Relaxed structures: Y2C

In Y2C, every Y atom was replaced by Gd or Lu. Each began in the structure of Y2C, and the atoms and the lattice relaxed within its symmetry.

Y2C (R-3m), relaxed in PBEsol (our DFT code):
{"group": "R-3m", "cell": {"a": 3.562, "c": 18.266}, "sites": [["C", "3a", 0, 0, 0], ["Y", "6c", 0, 0, 0.2602]]}

Y2C (R-3m), relaxed in vdW-DF-cx+U (VASP):
{"group": "R-3m", "cell": {"a": 3.573, "c": 18.181}, "sites": [["C", "3a", 0, 0, 0], ["Y", "6c", 0, 0, 0.2594]]}

Y2C (R-3m), relaxed in MS0 (VASP):
{"group": "R-3m", "cell": {"a": 3.631, "c": 18.288}, "sites": [["C", "3a", 0, 0, 0], ["Y", "6c", 0, 0, 0.2597]]}

Y2C (R-3m), relaxed in HISS (our DFT code):
{"group": "R-3m", "cell": {"a": 3.626, "c": 18.219}, "sites": [["C", "3a", 0, 0, 0], ["Y", "6c", 0, 0, 0.2596]]}

Y2C (R-3m), relaxed in HSE06 (our DFT code):
{"group": "R-3m", "cell": {"a": 3.62, "c": 18.286}, "sites": [["C", "3a", 0, 0, 0], ["Y", "6c", 0, 0, 0.2597]]}

Gd2C (R-3m), spin-polarized, relaxed in PBEsol (our DFT code):
{"group": "R-3m", "cell": {"a": 3.589, "c": 18.285}, "sites": [["C", "3a", 0, 0, 0], ["Gd", "6c", 0, 0, 0.26]]}

Gd2C (R-3m), spin-polarized, relaxed in vdW-DF-cx+U (VASP):
{"group": "R-3m", "cell": {"a": 3.62, "c": 18.202}, "sites": [["C", "3a", 0, 0, 0], ["Gd", "6c", 0, 0, 0.2592]]}

Gd2C (R-3m), spin-polarized, relaxed in r2SCAN (our DFT code):
{"group": "R-3m", "cell": {"a": 3.648, "c": 18.426}, "sites": [["C", "3a", 0, 0, 0], ["Gd", "6c", 0, 0, 0.2605]]}

Gd2C (R-3m), spin-polarized, relaxed in HSE06 (our DFT code):
{"group": "R-3m", "cell": {"a": 3.654, "c": 18.645}, "sites": [["C", "3a", 0, 0, 0], ["Gd", "6c", 0, 0, 0.2616]]}

Lu2C (R-3m), relaxed in PBEsol (our DFT code):
{"group": "R-3m", "cell": {"a": 3.453, "c": 17.373}, "sites": [["C", "3a", 0, 0, 0], ["Lu", "6c", 0, 0, 0.2586]]}

Lu2C (R-3m), relaxed in vdW-DF-cx+U (VASP):
{"group": "R-3m", "cell": {"a": 3.462, "c": 17.335}, "sites": [["C", "3a", 0, 0, 0], ["Lu", "6c", 0, 0, 0.258]]}

Lu2C (R-3m), relaxed in r2SCAN (our DFT code):
{"group": "R-3m", "cell": {"a": 3.497, "c": 17.474}, "sites": [["C", "3a", 0, 0, 0], ["Lu", "6c", 0, 0, 0.2586]]}

Lu2C (R-3m), relaxed in MS0 (VASP):
{"group": "R-3m", "cell": {"a": 3.498, "c": 17.341}, "sites": [["C", "3a", 0, 0, 0], ["Lu", "6c", 0, 0, 0.2584]]}

Lu2C (R-3m), relaxed in HISS (our DFT code):
{"group": "R-3m", "cell": {"a": 3.52, "c": 17.523}, "sites": [["C", "3a", 0, 0, 0], ["Lu", "6c", 0, 0, 0.2588]]}

Lu2C (R-3m), relaxed in HSE06 (our DFT code):
{"group": "R-3m", "cell": {"a": 3.525, "c": 17.557}, "sites": [["C", "3a", 0, 0, 0], ["Lu", "6c", 0, 0, 0.2587]]}

Lu2C (R-3m), held on the lattice of Y2C, relaxed in PBEsol (our DFT code):
{"group": "R-3m", "cell": {"a": 3.562, "c": 18.266}, "sites": [["C", "3a", 0, 0, 0], ["Lu", "6c", 0, 0, 0.2624]]}

Lu2C (R-3m), held on the lattice of Y2C, relaxed in vdW-DF-cx+U (VASP):
{"group": "R-3m", "cell": {"a": 3.573, "c": 18.178}, "sites": [["C", "3a", 0, 0, 0], ["Lu", "6c", 0, 0, 0.2615]]}

Lu2C (R-3m), held on the lattice of Y2C, relaxed in r2SCAN (our DFT code):
{"group": "R-3m", "cell": {"a": 3.618, "c": 18.386}, "sites": [["C", "3a", 0, 0, 0], ["Lu", "6c", 0, 0, 0.2622]]}

Lu2C (R-3m), held on the lattice of Y2C, relaxed in MS0 (VASP):
{"group": "R-3m", "cell": {"a": 3.631, "c": 18.29}, "sites": [["C", "3a", 0, 0, 0], ["Lu", "6c", 0, 0, 0.2625]]}

Lu2C (R-3m), held on the lattice of Y2C, relaxed in HSE06 (our DFT code):
{"group": "R-3m", "cell": {"a": 3.62, "c": 18.285}, "sites": [["C", "3a", 0, 0, 0], ["Lu", "6c", 0, 0, 0.2614]]}
